HfZrMoCo (P4mm)

HfZrMoCo was modelled from HfZrMoRh (P4mm) by replacing Rh by Co.

How was it computed?
r2SCAN: meta-GGA DFT (our DFT code), gave the structure
PBEsol: plane-wave DFT (our DFT code), relaxed for itself
MACE-MPA-0: machine-learned potential, relaxed for itself

Computing times, on virtual CPUs of a shared AMD EPYC server
Method | k-points | One run
r2SCAN (our DFT code) | 11×11×6 | 1.8 min on 1 CPU
PBEsol (our DFT code) | 11×11×6 | 69 s on 1 CPU
r2SCAN+SOC (VASP) | 11×11×6 | not given
SCAN (VASP) | 11×11×6 | not given
MS-B86bl (VASP) | 11×11×6 | not given
MACE-MPA-0 | n/a | under 1 s on 1 CPU
One run is the wall time to compute the 4-atom cell from scratch, at fixed geometry with those k-points, plus any analysis of its bands, orbitals and charges, which differs between methods.

r2SCAN tends to overstate a metal's moments. The density of states is a broadened average over interpolated bands, and can be 20% or more from the value at the Fermi level itself. The spins were started parallel, and another order may lie lower.

What does the calculation predict?
Formation energy (eV/atom): r2SCAN gives −0.159, PBEsol gives −0.179, MACE-MPA-0 gives −0.200
Spin moment per atom (μB): r2SCAN gives 0.11, PBEsol gives 0.06
Volume per atom (Å³): r2SCAN gives 17.28, PBEsol gives 16.58, MACE-MPA-0 gives 17.30
Bulk modulus (GPa): PBEsol gives 166, MACE-MPA-0 gives 156
Density of states at E_F (states/eV per atom): r2SCAN gives 0.85, PBEsol gives 0.94
Shear modulus (GPa): PBEsol gives 53, MACE-MPA-0 gives 56

It has no band gap in r2SCAN. The hybrid HSE06 in our DFT code has no result, as its electronic state failed the program's own checks.

What is known of its stability?
At 0 K, r2SCAN finds no imaginary vibration at the zone centre.

Where are the atoms?
data_HfZrMoCo
_symmetry_space_group_name_H-M 'P4mm'
_symmetry_Int_Tables_number 99
_cell_length_a 3.259
_cell_length_b 3.259
_cell_length_c 6.508
_cell_angle_alpha 90
_cell_angle_beta 90
_cell_angle_gamma 90
loop_
_atom_site_label
_atom_site_fract_x
_atom_site_fract_y
_atom_site_fract_z
Zr1 0 0 0.5048
Mo1 0.5 0.5 0.2482
Co1 0.5 0.5 0.7527
Hf1 0 0 0.9941